Relaxed structures: WO3

One point defect at a time was put into WO3: O vacancy; W vacancy. The perfect cell has 32 atoms. Its lattice was held, and the atoms relaxed.

A neutral O vacancy in WO3 (Pm-3m), 32-atom cell, spin-polarized, relaxed in PBEsol (VASP):
{"group": "P4/mmm", "cell": {"a": 7.616, "c": 7.616}, "sites": [["O", "1b", 0, 0, 0.5], ["O", "1c", 0.5, 0.5, 0], ["O", "1d", 0.5, 0.5, 0.5], ["O", "2e", 0, 0.5, 0.5], ["O", "2f", 0, 0.5, 0], ["O", "8s", 0, 0.2449, 0.239], ["O", "8t", 0.2488, 0.5, 0.25], ["W", "2g", 0, 0, 0.2632], ["W", "2h", 0.5, 0.5, 0.2501], ["W", "4i", 0, 0.5, 0.2481]]}

A neutral W vacancy in WO3 (Pm-3m), 32-atom cell, spin-polarized, relaxed in PBEsol (VASP):
{"group": "Pm-3m", "cell": {"a": 7.616}, "sites": [["O", "6e", 0, 0, 0.2528], ["O", "6f", 0.25, 0.5, 0.5], ["O", "12h", 0, 0.251, 0.5], ["W", "1b", 0.5, 0.5, 0.5], ["W", "3c", 0, 0.5, 0.5], ["W", "3d", 0, 0, 0.5]]}
